Relaxed structures: La2Zr2O7

In La2Zr2O7, every Zr atom was replaced by Ti or Hf. Each began in the structure of La2Zr2O7, and the atoms and the lattice relaxed within its symmetry.

La2Hf2O7 (Fd-3m), relaxed in PBEsol (VASP):
{"group": "Fd-3m", "origin": 2, "cell": {"a": 10.686}, "sites": [["Hf", "16c", 0, 0, 0], ["La", "16d", 0, 0, 0.5], ["O", "8b", 0.125, 0.125, 0.625], ["O", "48f", 0.0808, 0.375, 0.375]]}
